Computed properties of InAu2AsSe4 (P1)

The starting structure is a calculated one from the Alexandria database (agm004786502).

Method
Structure relaxed by PBEsol in our DFT code. Also run on that structure: G0W0@PBE (VASP). Relaxed separately: the machine-learned potential PET-OMat-S+D3(BJ).

Computing times, on virtual CPUs of a shared AMD EPYC server
Method | k-points | One run
PBEsol (our DFT code) | 5×5×4 | 85 s on 1 CPU
r2SCAN (our DFT code) | 5×5×4 | 85 s on 1 CPU
HLE17 (VASP) | 5×5×4 | not given
HSE06 (VASP) | 3×3×3 | not given
sX-LDA (VASP) | 3×3×3 | not given
G0W0@PBE (VASP) | 3×3×2 | not given
evGW0@r2SCAN (VASP) | 2×2×2 | not given
PET-OMat-S+D3(BJ) | n/a | under 1 s on 1 CPU
One run is the wall time to compute the 8-atom cell from scratch, at fixed geometry with those k-points, plus any analysis of its bands, orbitals and charges, which differs between methods.

The G0W0@PBE k-mesh misses a band edge, which was reached by a step of 0.29 eV along the PBEsol bands.

Structure
The crystal is triclinic (P1). Its primitive cell in fractional coordinates:
a, b, c = 5.499, 6.477, 6.827 Å; α, β, γ = 70.28°, 90.19°, 67.83°
As 0.4931 0.4604 0.2634
Se 0.163 0.7015 0.8308
Se 0.5131 0.2166 0.6426
Se 0.6286 0.7692 0.3014
Se 0.9431 0.2799 0.165
In 0.2755 0.981 0.5193
Au 0.9852 0.9978 0.9951
Au 0.0484 0.5191 0.536

Stability
At 0 K, PBEsol finds almost no stiffness against one strain, though r2SCAN in our DFT code finds no imaginary vibration at the zone centre.

Properties
Property | Method and value
Band gap (eV) | PBEsol gives 0.60, G0W0@PBE gives 1.07
Formation energy (eV/atom) | PBEsol gives −0.093, PET-OMat-S+D3(BJ) gives −0.084
Volume per atom (Å³) | PBEsol gives 26.20, PET-OMat-S+D3(BJ) gives 26.22
Bulk modulus (GPa) | PET-OMat-S+D3(BJ) gives 28
Harmonic-mean electron mass (m_e) | PBEsol gives 0.343

In PBEsol the gap is indirect. The self-consistent evGW0@r2SCAN in the program VASP gives a band gap of 1.17 eV. r2SCAN in our DFT code disagrees on the harmonic-mean electron mass, giving 0.544 m_e.